Computed properties of Y4Ir7Pb6 (Im-3m)

Y4Ir7Pb6 was built from Y4Ir7Ge6 (Im-3m) by replacing Ge by Pb.

How was it computed?
The geometry is from r2SCAN (500 eV cutoff) under symmetry constraints. Values from the hybrid HSE06, PBEsol and the machine-learned potential PET-OMAD-S follow a separate relaxation.

Computing times, on virtual CPUs of a shared Intel Xeon server
Method | k-points | One run
r2SCAN | 6×6×6 | 2.1 min on 1 CPU
PBEsol | 6×6×6 | 62 s on 1 CPU
r2SCAN+SOC | 6×6×6 | 98 s on 4 CPUs
HSE06 | 6×6×6 | 96 s on 16 CPUs
PET-OMAD-S | n/a | under 1 s on 1 CPU
One run is the wall time to compute the 17-atom cell from scratch, at fixed geometry with those k-points, plus any analysis of its bands, orbitals and charges, which differs between methods.

HSE06 tends to make a metal's bands too wide and its moments too large, so a GGA is often nearer to measurement. The density of states is a broadened average over interpolated bands, and can be 20% or more from the value at the Fermi level itself.

What does the calculation predict?
Property | r2SCAN | HSE06 | PBEsol | PET-OMAD-S
Formation energy (eV/atom) | −0.427 | −0.496 | −0.327 | −0.296
Volume per atom (Å³) | 20.55 | 20.30 | 20.11 | 20.12
Bulk modulus (GPa) | 139 | n/a | 143 | 133
Density of states within 0.4 eV of E_F (states/eV per atom) | 0.37 | 0.29 | 0.41 | n/a
Shear modulus (GPa) | 73 | n/a | 73 | 64
Debye temperature from elasticity (K) | 277 | n/a | 276 | 259
Highest phonon at Γ (cm⁻¹) | n/a | n/a | 184 | 180

It has no band gap in r2SCAN. It has none in HSE06 either.

What is known of its stability?
At 0 K, PBEsol finds no imaginary vibration at the zone centre.

Where are the atoms?
The crystal is cubic, Im-3m (No. 229), with a = 8.873 Å. Its sites are Pb 12e (0, 0, 0.312); Y 8c (1/4, 1/4, 1/4); Ir 2a (0, 0, 0), 12d (0, 1/4, 1/2).